Relaxed structures: In3Al2AsSb4

In In3Al2AsSb4, every Al atom was replaced by B or Ga. Each began in the structure of In3Al2AsSb4, and the atoms and the lattice relaxed within its symmetry.

In3Al2AsSb4 (R3m), relaxed in PBEsol+D3(BJ) (VASP):
{"group": "R3m", "cell": {"a": 4.403, "c": 53.81}, "sites": [["Al", "3a", 0, 0, 0.3997], ["Al", "3a", 0, 0, 0.5977], ["As", "3a", 0, 0, 0.5524], ["In", "3a", 0, 0, 0.2044], ["In", "3a", 0, 0, 0.8], ["In", "3a", 0, 0, 0.998], ["Sb", "3a", 0, 0, 0.1526], ["Sb", "3a", 0, 0, 0.3507], ["Sb", "3a", 0, 0, 0.7482], ["Sb", "3a", 0, 0, 0.9463]]}

In3Al2AsSb4 (R3m), relaxed in SG4 (VASP):
{"group": "R3m", "cell": {"a": 4.443, "c": 54.3}, "sites": [["Al", "3a", 0, 0, 0.4023], ["Al", "3a", 0, 0, 0.6004], ["As", "3a", 0, 0, 0.4475], ["In", "3a", 0, 0, 0.002], ["In", "3a", 0, 0, 0.2], ["In", "3a", 0, 0, 0.7955], ["Sb", "3a", 0, 0, 0.0537], ["Sb", "3a", 0, 0, 0.2518], ["Sb", "3a", 0, 0, 0.6493], ["Sb", "3a", 0, 0, 0.8474]]}

In3Al2AsSb4 (R3m), relaxed in HISS (our DFT code):
{"group": "R3m", "cell": {"a": 4.435, "c": 54.253}, "sites": [["Al", "3a", 0, 0, 0.3995], ["Al", "3a", 0, 0, 0.5977], ["As", "3a", 0, 0, 0.5525], ["In", "3a", 0, 0, 0.2042], ["In", "3a", 0, 0, 0.8001], ["In", "3a", 0, 0, 0.9982], ["Sb", "3a", 0, 0, 0.1524], ["Sb", "3a", 0, 0, 0.3507], ["Sb", "3a", 0, 0, 0.7483], ["Sb", "3a", 0, 0, 0.9465]]}

In3Al2AsSb4 (R3m), relaxed in optB88-vdW (CP2K):
{"group": "R3m", "cell": {"a": 4.528, "c": 55.449}, "sites": [["Al", "3a", 0, 0, 0.3994], ["Al", "3a", 0, 0, 0.5977], ["As", "3a", 0, 0, 0.5529], ["In", "3a", 0, 0, 0.2045], ["In", "3a", 0, 0, 0.7999], ["In", "3a", 0, 0, 0.998], ["Sb", "3a", 0, 0, 0.1526], ["Sb", "3a", 0, 0, 0.3508], ["Sb", "3a", 0, 0, 0.7479], ["Sb", "3a", 0, 0, 0.9462]]}

In3B2AsSb4 (R3m), relaxed in r2SCAN (our DFT code):
{"group": "R3m", "cell": {"a": 4.19, "c": 52.894}, "sites": [["As", "3a", 0, 0, 0.5586], ["B", "3a", 0, 0, 0.3973], ["B", "3a", 0, 0, 0.5978], ["In", "3a", 0, 0, 0.2066], ["In", "3a", 0, 0, 0.7967], ["In", "3a", 0, 0, 0.9972], ["Sb", "3a", 0, 0, 0.1538], ["Sb", "3a", 0, 0, 0.3543], ["Sb", "3a", 0, 0, 0.7434], ["Sb", "3a", 0, 0, 0.9442]]}

In3B2AsSb4 (R3m), relaxed in PBEsol (our DFT code):
{"group": "R3m", "cell": {"a": 4.142, "c": 52.898}, "sites": [["As", "3a", 0, 0, 0.559], ["B", "3a", 0, 0, 0.3975], ["B", "3a", 0, 0, 0.5981], ["In", "3a", 0, 0, 0.2067], ["In", "3a", 0, 0, 0.7961], ["In", "3a", 0, 0, 0.9968], ["Sb", "3a", 0, 0, 0.154], ["Sb", "3a", 0, 0, 0.3547], ["Sb", "3a", 0, 0, 0.7431], ["Sb", "3a", 0, 0, 0.944]]}

In3B2AsSb4 (R3m), relaxed in SG4 (VASP):
{"group": "R3m", "cell": {"a": 4.119, "c": 53.046}, "sites": [["As", "3a", 0, 0, 0.4408], ["B", "3a", 0, 0, 0.4018], ["B", "3a", 0, 0, 0.6024], ["In", "3a", 0, 0, 0.0035], ["In", "3a", 0, 0, 0.2043], ["In", "3a", 0, 0, 0.7933], ["Sb", "3a", 0, 0, 0.0561], ["Sb", "3a", 0, 0, 0.257], ["Sb", "3a", 0, 0, 0.6451], ["Sb", "3a", 0, 0, 0.8458]]}

In3B2AsSb4 (R3m), relaxed in HSE06 (our DFT code):
{"group": "R3m", "cell": {"a": 4.174, "c": 52.783}, "sites": [["As", "3a", 0, 0, 0.4413], ["B", "3a", 0, 0, 0.402], ["B", "3a", 0, 0, 0.6026], ["In", "3a", 0, 0, 0.0028], ["In", "3a", 0, 0, 0.2034], ["In", "3a", 0, 0, 0.7934], ["Sb", "3a", 0, 0, 0.0559], ["Sb", "3a", 0, 0, 0.2567], ["Sb", "3a", 0, 0, 0.6456], ["Sb", "3a", 0, 0, 0.8463]]}

In3B2AsSb4 (R3m), relaxed in HISS (our DFT code):
{"group": "R3m", "cell": {"a": 4.153, "c": 52.436}, "sites": [["As", "3a", 0, 0, 0.4415], ["B", "3a", 0, 0, 0.4021], ["B", "3a", 0, 0, 0.6026], ["In", "3a", 0, 0, 0.0027], ["In", "3a", 0, 0, 0.2033], ["In", "3a", 0, 0, 0.7934], ["Sb", "3a", 0, 0, 0.0558], ["Sb", "3a", 0, 0, 0.2566], ["Sb", "3a", 0, 0, 0.6457], ["Sb", "3a", 0, 0, 0.8463]]}

In3B2AsSb4 (R3m), relaxed in optB88-vdW (CP2K):
{"group": "R3m", "cell": {"a": 4.254, "c": 53.879}, "sites": [["As", "3a", 0, 0, 0.441], ["B", "3a", 0, 0, 0.4022], ["B", "3a", 0, 0, 0.6028], ["In", "3a", 0, 0, 0.0029], ["In", "3a", 0, 0, 0.2036], ["In", "3a", 0, 0, 0.7931], ["Sb", "3a", 0, 0, 0.0559], ["Sb", "3a", 0, 0, 0.2567], ["Sb", "3a", 0, 0, 0.6455], ["Sb", "3a", 0, 0, 0.8462]]}

In3Ga2AsSb4 (R3m), relaxed in PBEsol+D3(BJ) (VASP):
{"group": "R3m", "cell": {"a": 4.385, "c": 53.785}, "sites": [["As", "3a", 0, 0, 0.4475], ["Ga", "3a", 0, 0, 0.4021], ["Ga", "3a", 0, 0, 0.6005], ["In", "3a", 0, 0, 0.002], ["In", "3a", 0, 0, 0.2003], ["In", "3a", 0, 0, 0.7955], ["Sb", "3a", 0, 0, 0.0537], ["Sb", "3a", 0, 0, 0.252], ["Sb", "3a", 0, 0, 0.6491], ["Sb", "3a", 0, 0, 0.8474]]}

In3Ga2AsSb4 (R3m), relaxed in SG4 (VASP):
{"group": "R3m", "cell": {"a": 4.43, "c": 54.311}, "sites": [["As", "3a", 0, 0, 0.5526], ["Ga", "3a", 0, 0, 0.3995], ["Ga", "3a", 0, 0, 0.5978], ["In", "3a", 0, 0, 0.2045], ["In", "3a", 0, 0, 0.7998], ["In", "3a", 0, 0, 0.998], ["Sb", "3a", 0, 0, 0.1526], ["Sb", "3a", 0, 0, 0.3509], ["Sb", "3a", 0, 0, 0.748], ["Sb", "3a", 0, 0, 0.9463]]}

In3Ga2AsSb4 (R3m), relaxed in HSE06 (our DFT code):
{"group": "R3m", "cell": {"a": 4.453, "c": 54.635}, "sites": [["As", "3a", 0, 0, 0.4474], ["Ga", "3a", 0, 0, 0.4022], ["Ga", "3a", 0, 0, 0.6006], ["In", "3a", 0, 0, 0.0017], ["In", "3a", 0, 0, 0.2001], ["In", "3a", 0, 0, 0.7958], ["Sb", "3a", 0, 0, 0.0534], ["Sb", "3a", 0, 0, 0.2519], ["Sb", "3a", 0, 0, 0.6492], ["Sb", "3a", 0, 0, 0.8476]]}

In3Ga2AsSb4 (R3m), relaxed in HISS (our DFT code):
{"group": "R3m", "cell": {"a": 4.42, "c": 54.26}, "sites": [["As", "3a", 0, 0, 0.4474], ["Ga", "3a", 0, 0, 0.4022], ["Ga", "3a", 0, 0, 0.6006], ["In", "3a", 0, 0, 0.0017], ["In", "3a", 0, 0, 0.2001], ["In", "3a", 0, 0, 0.7958], ["Sb", "3a", 0, 0, 0.0534], ["Sb", "3a", 0, 0, 0.2519], ["Sb", "3a", 0, 0, 0.6492], ["Sb", "3a", 0, 0, 0.8476]]}

In3Ga2AsSb4 (R3m), relaxed in optB88-vdW (CP2K):
{"group": "R3m", "cell": {"a": 4.539, "c": 55.592}, "sites": [["As", "3a", 0, 0, 0.5525], ["Ga", "3a", 0, 0, 0.3995], ["Ga", "3a", 0, 0, 0.5977], ["In", "3a", 0, 0, 0.2045], ["In", "3a", 0, 0, 0.8], ["In", "3a", 0, 0, 0.9981], ["Sb", "3a", 0, 0, 0.1526], ["Sb", "3a", 0, 0, 0.3508], ["Sb", "3a", 0, 0, 0.7482], ["Sb", "3a", 0, 0, 0.9463]]}

In3Ga2AsSb4 (R3m), held on the lattice of In3Al2AsSb4, relaxed in r2SCAN (our DFT code):
{"group": "R3m", "cell": {"a": 4.467, "c": 54.599}, "sites": [["As", "3a", 0, 0, 0.5526], ["Ga", "3a", 0, 0, 0.3994], ["Ga", "3a", 0, 0, 0.5978], ["In", "3a", 0, 0, 0.2044], ["In", "3a", 0, 0, 0.7999], ["In", "3a", 0, 0, 0.9983], ["Sb", "3a", 0, 0, 0.1524], ["Sb", "3a", 0, 0, 0.3508], ["Sb", "3a", 0, 0, 0.748], ["Sb", "3a", 0, 0, 0.9464]]}

In3Ga2AsSb4 (R3m), held on the lattice of In3Al2AsSb4, relaxed in PBEsol (our DFT code):
{"group": "R3m", "cell": {"a": 4.449, "c": 54.316}, "sites": [["As", "3a", 0, 0, 0.5525], ["Ga", "3a", 0, 0, 0.3995], ["Ga", "3a", 0, 0, 0.5979], ["In", "3a", 0, 0, 0.2045], ["In", "3a", 0, 0, 0.7999], ["In", "3a", 0, 0, 0.9981], ["Sb", "3a", 0, 0, 0.1525], ["Sb", "3a", 0, 0, 0.3508], ["Sb", "3a", 0, 0, 0.748], ["Sb", "3a", 0, 0, 0.9463]]}

In3Ga2AsSb4 (R3m), held on the lattice of In3Al2AsSb4, relaxed in SG4 (VASP):
{"group": "R3m", "cell": {"a": 4.445, "c": 54.258}, "sites": [["As", "3a", 0, 0, 0.5525], ["Ga", "3a", 0, 0, 0.3995], ["Ga", "3a", 0, 0, 0.5978], ["In", "3a", 0, 0, 0.2046], ["In", "3a", 0, 0, 0.7999], ["In", "3a", 0, 0, 0.9981], ["Sb", "3a", 0, 0, 0.1526], ["Sb", "3a", 0, 0, 0.3508], ["Sb", "3a", 0, 0, 0.748], ["Sb", "3a", 0, 0, 0.9462]]}

In3Ga2AsSb4 (R3m), held on the lattice of In3Al2AsSb4, relaxed in HSE06 (our DFT code):
{"group": "R3m", "cell": {"a": 4.461, "c": 54.537}, "sites": [["As", "3a", 0, 0, 0.4475], ["Ga", "3a", 0, 0, 0.4022], ["Ga", "3a", 0, 0, 0.6006], ["In", "3a", 0, 0, 0.0017], ["In", "3a", 0, 0, 0.2001], ["In", "3a", 0, 0, 0.7958], ["Sb", "3a", 0, 0, 0.0535], ["Sb", "3a", 0, 0, 0.2519], ["Sb", "3a", 0, 0, 0.6493], ["Sb", "3a", 0, 0, 0.8476]]}

In3Ga2AsSb4 (R3m), held on the lattice of In3Al2AsSb4, relaxed in HISS (our DFT code):
{"group": "R3m", "cell": {"a": 4.436, "c": 54.235}, "sites": [["As", "3a", 0, 0, 0.4474], ["Ga", "3a", 0, 0, 0.4022], ["Ga", "3a", 0, 0, 0.6006], ["In", "3a", 0, 0, 0.0016], ["In", "3a", 0, 0, 0.2001], ["In", "3a", 0, 0, 0.7958], ["Sb", "3a", 0, 0, 0.0534], ["Sb", "3a", 0, 0, 0.2519], ["Sb", "3a", 0, 0, 0.6493], ["Sb", "3a", 0, 0, 0.8477]]}
